Relaxed structures: Sc3InN4

The Sc and In atoms of Sc3InN4 were arranged in different patterns on the sites that they share. All patterns used one cell of 16 atoms with 8 of these sites, and the atoms and the lattice relaxed.

Sc3InN4 (C2/m), C2/m order with 46% unlike pairs, relaxed in r2SCAN (VASP):
{"group": "C2/m", "cell": {"a": 10.169, "b": 4.547, "c": 9.105, "beta": 116.46}, "sites": [["In", "4i", 0.1271, 0.5, 0.6898], ["N", "4i", 0.1164, 0, 0.1846], ["N", "4i", 0.1241, 0, 0.6864], ["N", "4i", 0.1276, 0.5, 0.947], ["N", "4i", 0.1306, 0.5, 0.4339], ["Sc", "4i", 0.1243, 0.5, 0.187], ["Sc", "4i", 0.1246, 0, 0.437], ["Sc", "4i", 0.1249, 0, 0.9379]]}

Sc3InN4 (C2/m), C2/m order with 46% unlike pairs, relaxed in PBE (Quantum ESPRESSO):
{"group": "C2/m", "cell": {"a": 10.201, "b": 4.559, "c": 9.134, "beta": 116.46}, "sites": [["In", "4i", 0.1274, 0.5, 0.6902], ["N", "4i", 0.1149, 0, 0.184], ["N", "4i", 0.1238, 0, 0.6862], ["N", "4i", 0.128, 0.5, 0.9487], ["N", "4i", 0.1318, 0.5, 0.4331], ["Sc", "4i", 0.1242, 0.5, 0.1868], ["Sc", "4i", 0.1246, 0, 0.4368], ["Sc", "4i", 0.1248, 0, 0.938]]}

Sc3InN4 (C2/m), C2/m order with 46% unlike pairs, relaxed in PBEsol (SIESTA):
{"group": "C2/m", "cell": {"a": 10.123, "b": 4.522, "c": 9.061, "beta": 116.45}, "sites": [["In", "4i", 0.1276, 0.5, 0.6903], ["N", "4i", 0.1143, 0, 0.1839], ["N", "4i", 0.1238, 0, 0.6861], ["N", "4i", 0.1282, 0.5, 0.9493], ["N", "4i", 0.1323, 0.5, 0.4328], ["Sc", "4i", 0.1242, 0.5, 0.1868], ["Sc", "4i", 0.1245, 0, 0.4368], ["Sc", "4i", 0.1249, 0, 0.9381]]}

Sc3InN4 (I4/mmm), relaxed in PBEsol (SIESTA):
{"group": "I4/mmm", "cell": {"a": 4.524, "c": 9.079}, "sites": [["In", "2a", 0, 0, 0], ["N", "4c", 0, 0.5, 0], ["N", "4e", 0, 0, 0.2602], ["Sc", "2b", 0, 0, 0.5], ["Sc", "4d", 0, 0.5, 0.25]]}

Sc3InN4 (C2/m), C2/m order with 42% unlike pairs, relaxed in r2SCAN (VASP):
{"group": "C2/m", "cell": {"a": 10.192, "b": 4.548, "c": 9.088, "beta": 116.45}, "sites": [["In", "4i", 0.2478, 0, 0.8717], ["N", "2b", 0, 0.5, 0], ["N", "2d", 0, 0.5, 0.5], ["N", "4i", 0.0078, 0, 0.2525], ["N", "4i", 0.2485, 0.5, 0.8709], ["N", "4i", 0.2487, 0, 0.6178], ["Sc", "2a", 0, 0, 0], ["Sc", "2c", 0, 0, 0.5], ["Sc", "4i", 0.0011, 0.5, 0.2502], ["Sc", "4i", 0.2493, 0.5, 0.6235]]}

Sc3InN4 (C2/m), C2/m order with 42% unlike pairs, relaxed in PBE (Quantum ESPRESSO):
{"group": "C2/m", "cell": {"a": 10.224, "b": 4.562, "c": 9.113, "beta": 116.42}, "sites": [["In", "4i", 0.2473, 0, 0.8712], ["N", "2b", 0, 0.5, 0], ["N", "2d", 0, 0.5, 0.5], ["N", "4i", 0.0092, 0, 0.2531], ["N", "4i", 0.2483, 0.5, 0.8698], ["N", "4i", 0.2484, 0, 0.6165], ["Sc", "2a", 0, 0, 0], ["Sc", "2c", 0, 0, 0.5], ["Sc", "4i", 0.0015, 0.5, 0.2505], ["Sc", "4i", 0.2492, 0.5, 0.623]]}

Sc3InN4 (C2/m), C2/m order with 42% unlike pairs, relaxed in PBEsol (SIESTA):
{"group": "C2/m", "cell": {"a": 10.14, "b": 4.526, "c": 9.041, "beta": 116.43}, "sites": [["In", "4i", 0.2469, 0, 0.8709], ["N", "2b", 0, 0.5, 0], ["N", "2d", 0, 0.5, 0.5], ["N", "4i", 0.0098, 0, 0.2533], ["N", "4i", 0.2482, 0.5, 0.8694], ["N", "4i", 0.2483, 0, 0.6159], ["Sc", "2a", 0, 0, 0], ["Sc", "2c", 0, 0, 0.5], ["Sc", "4i", 0.0017, 0.5, 0.2506], ["Sc", "4i", 0.249, 0.5, 0.623]]}

Sc3InN4 (C2/m), C2/m order with 38% unlike pairs, relaxed in r2SCAN (VASP):
{"group": "C2/m", "cell": {"a": 10.178, "b": 4.549, "c": 9.118, "beta": 116.72}, "sites": [["In", "4i", 0.124, 0.5, 0.935], ["N", "4i", 0.1202, 0, 0.9356], ["N", "4i", 0.1234, 0, 0.4356], ["N", "4i", 0.1253, 0.5, 0.6803], ["N", "4i", 0.1322, 0.5, 0.1966], ["Sc", "4i", 0.1247, 0, 0.6856], ["Sc", "4i", 0.1251, 0.5, 0.4383], ["Sc", "4i", 0.1257, 0, 0.1895]]}

Sc3InN4 (C2/m), C2/m order with 38% unlike pairs, relaxed in PBE (Quantum ESPRESSO):
{"group": "C2/m", "cell": {"a": 10.208, "b": 4.561, "c": 9.15, "beta": 116.72}, "sites": [["In", "4i", 0.1239, 0.5, 0.9347], ["N", "4i", 0.1191, 0, 0.9351], ["N", "4i", 0.1231, 0, 0.4354], ["N", "4i", 0.1253, 0.5, 0.6789], ["N", "4i", 0.1338, 0.5, 0.1988], ["Sc", "4i", 0.1246, 0, 0.6848], ["Sc", "4i", 0.125, 0.5, 0.4385], ["Sc", "4i", 0.1258, 0, 0.1904]]}

Sc3InN4 (C2/m), C2/m order with 38% unlike pairs, relaxed in PBEsol (SIESTA):
{"group": "C2/m", "cell": {"a": 10.128, "b": 4.525, "c": 9.075, "beta": 116.7}, "sites": [["In", "4i", 0.1238, 0.5, 0.9347], ["N", "4i", 0.1186, 0, 0.9349], ["N", "4i", 0.1231, 0, 0.4353], ["N", "4i", 0.1251, 0.5, 0.6784], ["N", "4i", 0.1345, 0.5, 0.1994], ["Sc", "4i", 0.1242, 0, 0.6847], ["Sc", "4i", 0.1251, 0.5, 0.4385], ["Sc", "4i", 0.1261, 0, 0.1904]]}
